Relaxed structures: Ti6CN2

In Ti6CN2, one N atom in 8 was replaced by O, P or As. All runs used one cell of 36 atoms, in which the atoms and the lattice relaxed.

Ti6CN2 (P42/mnm), relaxed in PBEsol:
{"group": "P4_2/mnm", "cell": {"a": 4.927, "c": 9.113}, "sites": [["C", "2a", 0, 0, 0], ["N", "4e", 0, 0, 0.334], ["Ti", "4f", 0.2013, 0.7987, 0.5], ["Ti", "8j", 0.2032, 0.7968, 0.1696]]}

Ti6CN2 (P42/mnm), relaxed in HSE06:
{"group": "P4_2/mnm", "cell": {"a": 4.934, "c": 9.116}, "sites": [["C", "2a", 0, 0, 0], ["N", "4e", 0, 0, 0.3349], ["Ti", "4f", 0.2019, 0.7981, 0.5], ["Ti", "8j", 0.2022, 0.7978, 0.1702]]}

Ti6CN2 (P42/mnm), relaxed in HSE12s:
{"group": "P4_2/mnm", "cell": {"a": 4.922, "c": 9.093}, "sites": [["C", "2a", 0, 0, 0], ["N", "4e", 0, 0, 0.335], ["Ti", "4f", 0.202, 0.798, 0.5], ["Ti", "8j", 0.2021, 0.798, 0.1702]]}

O substituting for N in Ti6CN2 (P42/mnm), 1 in 8, relaxed in r2SCAN:
36
Lattice="-4.9581 4.9581 0 -4.9603 -4.9603 0 4.9592 0.0011 9.167" pbc="T T T"
Ti -3.482 -3.482 0.007
Ti -1.478 -1.478 0.007
C 0 0 0.006
N -2.48 -2.48 1.524
N -2.479 2.479 1.507
Ti -3.954 -1.007 1.558
Ti -5.965 1.005 1.558
Ti -1.016 1.016 1.552
Ti -3.942 3.942 1.552
Ti -3.481 -3.481 3.028
Ti -6.435 -1.477 3.027
Ti -1.479 -1.479 3.028
Ti -3.483 1.475 3.027
N -4.959 -0.001 3.066
O 0 0 3.064
C -2.48 -2.48 4.578
Ti -3.959 -1.002 4.583
Ti 1.015 -1.015 4.589
Ti -5.96 1 4.583
Ti -1.015 1.015 4.589
C -2.479 2.479 4.595
Ti -1.473 -1.473 6.131
N -4.959 -0.001 6.102
N 0 0 6.096
Ti -3.486 1.472 6.148
Ti 1.473 1.473 6.131
Ti -1.472 3.486 6.148
Ti -1.007 -3.953 7.615
N -2.48 -2.48 7.642
Ti -3.953 -1.007 7.615
Ti 1.006 -1.006 7.604
Ti -1.006 1.006 7.604
N -2.479 2.479 7.658
Ti -1.478 -1.478 9.161
C 0 0 9.164
Ti 1.478 1.478 9.161

O substituting for N in Ti6CN2 (P42/mnm), 1 in 8, relaxed in PBEsol:
36
Lattice="-4.9255 4.9255 0 -4.9283 -4.9283 0 4.9269 0.0014 9.1014" pbc="T T T"
Ti -3.457 -3.457 0.007
Ti -1.472 -1.472 0.007
C 0 0 0.005
N -2.464 -2.464 1.518
Ti -3.926 -1.002 1.544
Ti -5.927 0.999 1.544
Ti -1.01 1.01 1.538
N -2.463 2.463 1.503
Ti -3.915 3.915 1.538
Ti -3.46 -3.46 3.008
Ti -6.391 -1.465 3.008
Ti -1.468 -1.468 3.008
N -4.927 -0.001 3.039
O 0 0 3.037
Ti -3.463 1.463 3.008
C -2.464 -2.464 4.544
Ti -3.936 -0.992 4.55
Ti 1.003 -1.003 4.555
Ti -5.918 0.99 4.55
Ti -1.003 1.003 4.555
C -2.463 2.463 4.56
Ti -1.462 -1.462 6.086
N -4.927 -0.001 6.063
N 0 0 6.058
Ti -3.465 1.461 6.101
Ti 1.462 1.462 6.086
Ti -1.461 3.465 6.101
Ti -1.002 -3.926 7.563
N -2.464 -2.464 7.584
Ti -3.926 -1.002 7.563
Ti 1.001 -1.001 7.553
Ti -1.001 1.001 7.553
N -2.463 2.463 7.597
Ti -1.471 -1.471 9.096
C 0 0 9.099
Ti 1.471 1.471 9.096

O substituting for N in Ti6CN2 (P42/mnm), 1 in 8, relaxed in HSE06:
36
Lattice="-4.932 4.932 0 -4.9356 -4.9356 0 4.9338 0.0018 9.107" pbc="T T T"
Ti -3.466 -3.466 0.007
Ti -1.469 -1.469 0.007
C 0 0 0.005
N -2.468 -2.468 1.509
Ti -1.006 1.006 1.545
N -2.466 2.466 1.491
Ti -3.926 3.926 1.545
Ti -3.937 -0.998 1.552
Ti -5.93 0.995 1.552
Ti -3.459 -3.459 3.004
Ti -6.406 -1.474 3.004
Ti -1.477 -1.477 3.004
Ti -3.461 1.471 3.004
N -4.934 -0.002 3.05
O 0 0 3.05
C -2.468 -2.468 4.549
Ti -3.938 -0.998 4.553
Ti 1.012 -1.012 4.56
Ti -5.93 0.994 4.553
Ti -1.012 1.012 4.56
C -2.466 2.466 4.565
Ti -1.469 -1.469 6.094
N -4.934 -0.002 6.057
N 0 0 6.052
Ti -3.464 1.468 6.112
Ti 1.469 1.469 6.094
Ti -1.468 3.464 6.112
Ti -0.998 -3.937 7.561
N -2.468 -2.468 7.597
Ti -3.937 -0.998 7.561
Ti 0.997 -0.997 7.55
Ti -0.997 0.997 7.55
N -2.466 2.466 7.613
Ti -1.469 -1.469 9.1
C 0 0 9.104
Ti 1.469 1.469 9.1

P substituting for N in Ti6CN2 (P42/mnm), 1 in 8, relaxed in r2SCAN:
36
Lattice="-4.999 4.999 0 -5.0151 -5.0151 0 5.007 0.0081 9.3109" pbc="T T T"
C -5.007 -0.008 0.021
Ti -1.068 1.068 1.362
Ti -3.931 3.931 1.362
N -2.508 -2.508 1.472
Ti -4.004 -1.011 1.589
Ti -6.01 0.995 1.589
N -2.499 2.499 1.553
Ti -3.423 -3.423 3.081
Ti -1.593 -1.593 3.081
Ti -6.498 -1.499 3.076
N -5.007 -0.008 3.112
P 0 0 3.104
Ti -3.516 1.483 3.076
Ti -4.008 -1.007 4.644
Ti -6.006 0.991 4.644
C -2.499 2.499 4.642
C -2.508 -2.508 4.729
Ti 1.056 -1.056 4.864
Ti -1.056 1.056 4.864
N -5.007 -0.008 6.181
Ti -1.492 -1.492 6.259
N 0 0 6.282
Ti -3.512 1.487 6.258
Ti 1.492 1.492 6.259
Ti -1.487 3.512 6.258
Ti -1.025 -3.99 7.709
Ti -3.99 -1.025 7.709
N -2.508 -2.508 7.751
Ti 1.015 -1.015 7.759
Ti -1.015 1.015 7.759
N -2.499 2.499 7.788
C -5.007 -0.008 9.227
Ti -1.498 -1.498 9.284
Ti -3.51 1.489 9.293
Ti 1.498 1.498 9.284
Ti -1.489 3.51 9.293

P substituting for N in Ti6CN2 (P42/mnm), 1 in 8, relaxed in PBEsol:
36
Lattice="-4.9681 4.9681 0 -4.9806 -4.9806 0 4.9744 0.0062 9.2429" pbc="T T T"
C -4.974 -0.006 0.02
Ti -1.063 1.063 1.352
Ti -3.905 3.905 1.352
N -2.49 -2.49 1.467
N -2.484 2.484 1.537
Ti -3.976 -1.005 1.573
Ti -5.973 0.993 1.573
Ti -3.399 -3.399 3.059
Ti -1.581 -1.581 3.059
Ti -6.456 -1.487 3.055
N -4.974 -0.006 3.086
P 0 0 3.079
Ti -3.493 1.475 3.055
Ti -3.983 -0.998 4.612
Ti -5.966 0.985 4.612
C -2.484 2.484 4.615
C -2.49 -2.49 4.693
Ti 1.048 -1.048 4.828
Ti -1.048 1.048 4.828
N -4.974 -0.006 6.139
Ti -1.479 -1.479 6.211
N 0 0 6.242
Ti -3.492 1.476 6.209
Ti 1.479 1.479 6.211
Ti -1.476 3.492 6.209
Ti -1.019 -3.962 7.649
Ti -3.962 -1.019 7.649
N -2.49 -2.49 7.694
Ti 1.01 -1.01 7.709
Ti -1.01 1.01 7.709
N -2.484 2.484 7.724
Ti -1.489 -1.489 9.218
C -4.974 -0.006 9.157
Ti -3.486 1.482 9.227
Ti 1.489 1.489 9.218
Ti -1.482 3.486 9.227

P substituting for N in Ti6CN2 (P42/mnm), 1 in 8, relaxed in HSE06:
36
Lattice="-4.9725 4.9725 0 -4.9906 -4.9906 0 4.9815 0.009 9.2492" pbc="T T T"
C -4.982 -0.009 0.023
Ti -1.061 1.061 1.353
Ti -3.912 3.912 1.353
N -2.495 -2.495 1.46
N -2.486 2.486 1.541
Ti -3.987 -1.003 1.583
Ti -5.976 0.985 1.583
Ti -3.405 -3.405 3.061
Ti -1.585 -1.585 3.061
Ti -6.469 -1.496 3.055
N -4.982 -0.009 3.095
P 0 0 3.081
Ti -3.494 1.478 3.055
Ti -3.988 -1.003 4.613
Ti -5.975 0.985 4.613
C -2.486 2.486 4.611
C -2.495 -2.495 4.695
Ti 1.049 -1.049 4.832
Ti -1.049 1.049 4.832
N -4.982 -0.009 6.137
Ti -1.488 -1.488 6.219
N 0 0 6.234
Ti -3.489 1.484 6.219
Ti 1.488 1.488 6.219
Ti -1.484 3.489 6.219
Ti -1.018 -3.973 7.659
N -2.495 -2.495 7.703
Ti -3.973 -1.018 7.659
Ti 1.005 -1.005 7.703
Ti -1.005 1.005 7.703
N -2.486 2.486 7.74
Ti -1.491 -1.491 9.221
C -4.982 -0.009 9.169
Ti -3.492 1.481 9.231
Ti 1.491 1.491 9.221
Ti -1.481 3.492 9.231

As substituting for N in Ti6CN2 (P42/mnm), 1 in 8, relaxed in r2SCAN:
36
Lattice="-5.0088 5.0088 0 -5.0327 -5.0327 0 5.0208 0.0119 9.3534" pbc="T T T"
C -5.021 -0.012 0.028
Ti -1.084 1.084 1.309
Ti -3.925 3.925 1.309
N -2.516 -2.516 1.461
Ti -4.017 -1.016 1.602
Ti -6.025 0.992 1.602
N -2.504 2.504 1.554
Ti -3.405 -3.405 3.095
Ti -1.628 -1.628 3.095
Ti -6.519 -1.51 3.091
N -5.021 -0.012 3.126
As 0 0 3.119
Ti -3.522 1.487 3.091
Ti -4.021 -1.012 4.659
Ti -6.021 0.988 4.659
C -2.504 2.504 4.667
C -2.516 -2.516 4.768
Ti 1.072 -1.072 4.945
Ti -1.072 1.072 4.945
N -5.021 -0.012 6.203
Ti -1.497 -1.497 6.292
N 0 0 6.331
Ti -3.52 1.489 6.294
Ti 1.497 1.497 6.292
Ti -1.489 3.52 6.294
Ti -1.031 -4.001 7.738
Ti -4.001 -1.031 7.738
N -2.516 -2.516 7.777
Ti 1.017 -1.017 7.803
Ti -1.017 1.017 7.803
N -2.504 2.504 7.832
C -5.021 -0.012 9.249
Ti -1.503 -1.503 9.316
Ti -3.518 1.49 9.331
Ti 1.503 1.503 9.316
Ti -1.49 3.518 9.331

As substituting for N in Ti6CN2 (P42/mnm), 1 in 8, relaxed in PBEsol:
36
Lattice="-4.9775 4.9775 0 -4.998 -4.998 0 4.9878 0.0103 9.2845" pbc="T T T"
C -4.988 -0.01 0.027
Ti -1.078 1.078 1.3
Ti -3.899 3.899 1.3
N -2.499 -2.499 1.455
N -2.489 2.489 1.537
Ti -3.989 -1.009 1.585
Ti -5.987 0.989 1.585
Ti -3.382 -3.382 3.073
Ti -1.616 -1.616 3.073
Ti -6.476 -1.499 3.069
N -4.988 -0.01 3.099
As 0 0 3.095
Ti -3.499 1.478 3.069
Ti -3.996 -1.002 4.627
Ti -5.98 0.982 4.627
C -2.489 2.489 4.64
C -2.499 -2.499 4.732
Ti 1.063 -1.063 4.909
Ti -1.063 1.063 4.909
Ti -1.484 -1.484 6.244
N -4.988 -0.01 6.16
Ti -3.499 1.478 6.244
Ti 1.484 1.484 6.244
Ti -1.478 3.499 6.244
N 0 0 6.293
Ti -1.025 -3.973 7.675
N -2.499 -2.499 7.721
Ti -3.973 -1.025 7.675
Ti 1.012 -1.012 7.754
Ti -1.012 1.012 7.754
N -2.489 2.489 7.766
C -4.988 -0.01 9.177
Ti -1.494 -1.494 9.25
Ti -3.495 1.483 9.264
Ti 1.494 1.494 9.25
Ti -1.483 3.495 9.264

As substituting for N in Ti6CN2 (P42/mnm), 1 in 8, relaxed in HSE06:
36
Lattice="-4.9813 4.9813 0 -5.0088 -5.0088 0 4.995 0.0138 9.2937" pbc="T T T"
C -4.995 -0.014 0.03
Ti -1.077 1.077 1.299
Ti -3.905 3.905 1.299
N -2.504 -2.504 1.449
N -2.491 2.491 1.543
Ti -4 -1.009 1.595
Ti -5.99 0.981 1.595
Ti -3.388 -3.388 3.075
Ti -1.62 -1.62 3.075
Ti -6.49 -1.509 3.071
N -4.995 -0.014 3.108
As 0 0 3.097
Ti -3.5 1.481 3.071
Ti -4.001 -1.008 4.629
Ti -5.99 0.981 4.629
C -2.491 2.491 4.638
C -2.504 -2.504 4.734
Ti 1.064 -1.064 4.915
Ti -1.064 1.064 4.915
N -4.995 -0.014 6.161
Ti -1.493 -1.493 6.253
N 0 0 6.285
Ti -3.496 1.485 6.257
Ti 1.493 1.493 6.253
Ti -1.485 3.496 6.257
Ti -1.025 -3.984 7.691
N -2.504 -2.504 7.73
Ti -3.984 -1.025 7.691
Ti 1.007 -1.007 7.749
Ti -1.007 1.007 7.749
N -2.491 2.491 7.785
C -4.995 -0.014 9.193
Ti -1.497 -1.497 9.254
Ti -3.5 1.482 9.271
Ti 1.497 1.497 9.254
Ti -1.482 3.5 9.271

As substituting for N in Ti6CN2 (P42/mnm), 1 in 8, relaxed in HSE12s:
36
Lattice="-4.971 4.971 0 -4.9977 -4.9977 0 4.9844 0.0133 9.2694" pbc="T T T"
C -4.984 -0.013 0.031
Ti -1.074 1.074 1.296
Ti -3.897 3.897 1.296
N -2.499 -2.499 1.444
N -2.485 2.486 1.542
Ti -3.992 -1.005 1.591
Ti -5.976 0.979 1.591
Ti -3.381 -3.381 3.067
Ti -1.617 -1.617 3.067
Ti -6.476 -1.505 3.062
N -4.984 -0.013 3.101
As 0 0 3.088
Ti -3.492 1.479 3.062
Ti -3.992 -1.006 4.618
Ti -5.977 0.979 4.618
C -2.486 2.486 4.624
C -2.499 -2.499 4.722
Ti 1.062 -1.062 4.901
Ti -1.062 1.062 4.901
N -4.984 -0.013 6.144
Ti -1.491 -1.491 6.238
Ti -3.488 1.483 6.243
Ti 1.491 1.491 6.238
Ti -1.483 3.488 6.243
N 0 0 6.267
Ti -1.021 -3.976 7.672
N -2.499 -2.499 7.709
Ti -3.976 -1.021 7.672
Ti 1.003 -1.003 7.728
Ti -1.003 1.003 7.728
N -2.486 2.486 7.766
Ti -1.495 -1.495 9.229
C -4.984 -0.013 9.171
Ti -3.492 1.479 9.246
Ti 1.495 1.495 9.229
Ti -1.479 3.492 9.246
